Computed properties of Cu3In2RhO6 (C2/m)

Cu3In2RhO6 was derived from CuRhO2 (R-3m) by replacing 66.7% of the Rh by In in an ordered pattern.

How was it computed?
PBEsol: plane-wave DFT (VASP), gave the structure
PET-OMAD-S: machine-learned potential, relaxed for itself

Computing times, on virtual CPUs of a shared Intel Xeon server
Method | k-points | One run
PBEsol (VASP) | 6×6×5 | 4.6 min on 2 CPUs
PET-OMAD-S | n/a | under 1 s on 1 CPU
One run is the wall time to compute the 12-atom cell from scratch, at fixed geometry with those k-points, plus any analysis of its bands, orbitals and charges, which differs between methods.

The thermal expansion is from quasi-harmonic theory to first order, for the perfect crystal. Against 85 measured crystals, PBEsol's mean coefficient was typically 8% off in insulators and 12% in metals, mostly too low, and one time in ten a quarter off or more. The phonons were computed in supercells, with k-meshes of their own. The learned potential's expansion is only a rough guide: typically 10% off PBEsol's, and at times a third or more.

Where are the atoms?
{"space_group": "C2/m (No. 12)", "abc_angstrom": [5.605, 9.729, 6.016], "angles": [90, 108.56, 90], "sites": [["O", "8j", 0.0956, 0.3439, 0.3193], ["O", "4i", 0.1241, 0, 0.3193], ["Cu", "4g", 0, 0.355, 0], ["Cu", "2a", 0, 0, 0], ["In", "4h", 0, 0.167, 0.5], ["Rh", "2d", 0, 0.5, 0.5]]}

What does the calculation predict?
Method | Band gap (eV) | Formation energy (eV/atom) | Volume per atom (Å³) | Mean linear thermal expansion coefficient at 300 K (10⁻⁶/K)
PBEsol | 0.69 | −1.029 | 12.96 | 3.74
PET-OMAD-S | n/a | n/a | 12.93 | 7.21

In PBEsol the gap is indirect; the valence edge is mainly Cu d and Rh d; the conduction edge is mainly Cu d and In s.

What is known of its stability?
At 0 K, PBEsol finds no imaginary vibration at the zone centre. Its PBEsol energy of mixing from CuRhO2 and CuInO2 in the R-3m structure is −6 meV/atom.